Relaxed structures: In3AlN4

Biaxial strain was applied to In3AlN4 in the (001) plane. Positive strain is tensile. Indices refer to the conventional cell of the ordered crystal (Pm). The atoms and the rest of the lattice relaxed, so that the only stress is the imposed one.

In3AlN4 (Pm), -3% biaxial strain in the (001) plane, relaxed in r2SCAN (VASP):
{"group": "Pm", "cell": {"a": 5.39, "b": 3.315, "c": 6.128, "beta": 90.17}, "sites": [["Al", "1a", 0.4993, 0, 0.6638], ["In", "1a", 0.0029, 0, 0.3471], ["In", "1b", 0.0011, 0.5, 0.8285], ["In", "1b", 0.5058, 0.5, 0.1614], ["N", "1a", 0.1549, 0, 0.6644], ["N", "1a", 0.6062, 0, 0.3682], ["N", "1b", 0.11, 0.5, 0.1582], ["N", "1b", 0.5998, 0.5, 0.8084]]}

In3AlN4 (Pm), -3% biaxial strain in the (001) plane, relaxed in PBEsol (VASP):
{"group": "Pm", "cell": {"a": 5.383, "b": 3.311, "c": 6.113, "beta": 90.17}, "sites": [["Al", "1a", 0.4998, 0, 0.6643], ["In", "1a", 0.0028, 0, 0.3466], ["In", "1b", 0.0005, 0.5, 0.8286], ["In", "1b", 0.5058, 0.5, 0.1614], ["N", "1a", 0.1538, 0, 0.6644], ["N", "1a", 0.6067, 0, 0.3673], ["N", "1b", 0.1106, 0.5, 0.1581], ["N", "1b", 0.6, 0.5, 0.8094]]}

In3AlN4 (Pm), -1.5% biaxial strain in the (001) plane, relaxed in r2SCAN (VASP):
{"group": "Pm", "cell": {"a": 5.474, "b": 3.366, "c": 6.049, "beta": 90.21}, "sites": [["Al", "1a", 0.4984, 0, 0.6644], ["In", "1a", 0.0006, 0, 0.3452], ["In", "1b", 0.5029, 0.5, 0.1632], ["In", "1b", 0.9998, 0.5, 0.8266], ["N", "1a", 0.1569, 0, 0.667], ["N", "1a", 0.6082, 0, 0.3661], ["N", "1b", 0.1117, 0.5, 0.1608], ["N", "1b", 0.6014, 0.5, 0.8067]]}

In3AlN4 (Pm), -1.5% biaxial strain in the (001) plane, relaxed in PBEsol (VASP):
{"group": "Pm", "cell": {"a": 5.466, "b": 3.362, "c": 6.032, "beta": 90.21}, "sites": [["Al", "1a", 0.4989, 0, 0.6649], ["In", "1a", 0.0006, 0, 0.3447], ["In", "1b", 0.503, 0.5, 0.1631], ["In", "1b", 0.9992, 0.5, 0.8267], ["N", "1a", 0.1557, 0, 0.6671], ["N", "1a", 0.6087, 0, 0.3651], ["N", "1b", 0.1123, 0.5, 0.1608], ["N", "1b", 0.6017, 0.5, 0.8076]]}

In3AlN4 (Pm), +1.5% biaxial strain in the (001) plane, relaxed in r2SCAN (VASP):
{"group": "Pm", "cell": {"a": 5.64, "b": 3.469, "c": 5.902, "beta": 90.23}, "sites": [["Al", "1a", 0.4972, 0, 0.6649], ["In", "1a", 0.9968, 0, 0.3418], ["In", "1b", 0.4979, 0.5, 0.1664], ["In", "1b", 0.9985, 0.5, 0.8234], ["N", "1a", 0.1602, 0, 0.6719], ["N", "1a", 0.6111, 0, 0.3614], ["N", "1b", 0.1141, 0.5, 0.1668], ["N", "1b", 0.6041, 0.5, 0.8034]]}

In3AlN4 (Pm), +1.5% biaxial strain in the (001) plane, relaxed in PBEsol (VASP):
{"group": "Pm", "cell": {"a": 5.632, "b": 3.465, "c": 5.882, "beta": 90.25}, "sites": [["Al", "1a", 0.4975, 0, 0.6656], ["In", "1a", 0.9968, 0, 0.3413], ["In", "1b", 0.498, 0.5, 0.1663], ["In", "1b", 0.9977, 0.5, 0.8234], ["N", "1a", 0.1591, 0, 0.6723], ["N", "1a", 0.6117, 0, 0.3602], ["N", "1b", 0.1148, 0.5, 0.1669], ["N", "1b", 0.6045, 0.5, 0.8038]]}

In3AlN4 (Pm), +3% biaxial strain in the (001) plane, relaxed in r2SCAN (VASP):
{"group": "Pm", "cell": {"a": 5.724, "b": 3.52, "c": 5.835, "beta": 90.2}, "sites": [["Al", "1a", 0.4967, 0, 0.665], ["In", "1a", 0.9952, 0, 0.3402], ["In", "1b", 0.4959, 0.5, 0.1679], ["In", "1b", 0.9985, 0.5, 0.8221], ["N", "1a", 0.1616, 0, 0.6742], ["N", "1a", 0.6121, 0, 0.3589], ["N", "1b", 0.1149, 0.5, 0.17], ["N", "1b", 0.6051, 0.5, 0.8018]]}

In3AlN4 (Pm), +3% biaxial strain in the (001) plane, relaxed in PBEsol (VASP):
{"group": "Pm", "cell": {"a": 5.716, "b": 3.516, "c": 5.814, "beta": 90.23}, "sites": [["Al", "1a", 0.497, 0, 0.6657], ["In", "1a", 0.9951, 0, 0.3397], ["In", "1b", 0.4959, 0.5, 0.1678], ["In", "1b", 0.9976, 0.5, 0.8221], ["N", "1a", 0.1604, 0, 0.6747], ["N", "1a", 0.6128, 0, 0.3577], ["N", "1b", 0.1156, 0.5, 0.1701], ["N", "1b", 0.6055, 0.5, 0.8021]]}

In3AlN4 (Pm), +3% biaxial strain in the (001) plane, other dimensions held, relaxed in r2SCAN (VASP):
{"group": "Pm", "cell": {"a": 5.724, "b": 3.52, "c": 5.974, "beta": 90.26}, "sites": [["Al", "1a", 0.4966, 0, 0.6641], ["In", "1a", 0.9967, 0, 0.3412], ["In", "1b", 0.4974, 0.5, 0.1672], ["In", "1b", 0.9999, 0.5, 0.8237], ["N", "1a", 0.1599, 0, 0.6712], ["N", "1a", 0.6112, 0, 0.3613], ["N", "1b", 0.1141, 0.5, 0.1674], ["N", "1b", 0.6043, 0.5, 0.8038]]}

In3AlN4 (Pm), +3% biaxial strain in the (001) plane, other dimensions held, relaxed in PBEsol (VASP):
{"group": "Pm", "cell": {"a": 5.716, "b": 3.516, "c": 5.955, "beta": 90.25}, "sites": [["Al", "1a", 0.4969, 0, 0.6648], ["In", "1a", 0.9967, 0, 0.3408], ["In", "1b", 0.4974, 0.5, 0.1671], ["In", "1b", 0.9991, 0.5, 0.8238], ["N", "1a", 0.1586, 0, 0.6716], ["N", "1a", 0.6118, 0, 0.3601], ["N", "1b", 0.1147, 0.5, 0.1675], ["N", "1b", 0.6047, 0.5, 0.8043]]}
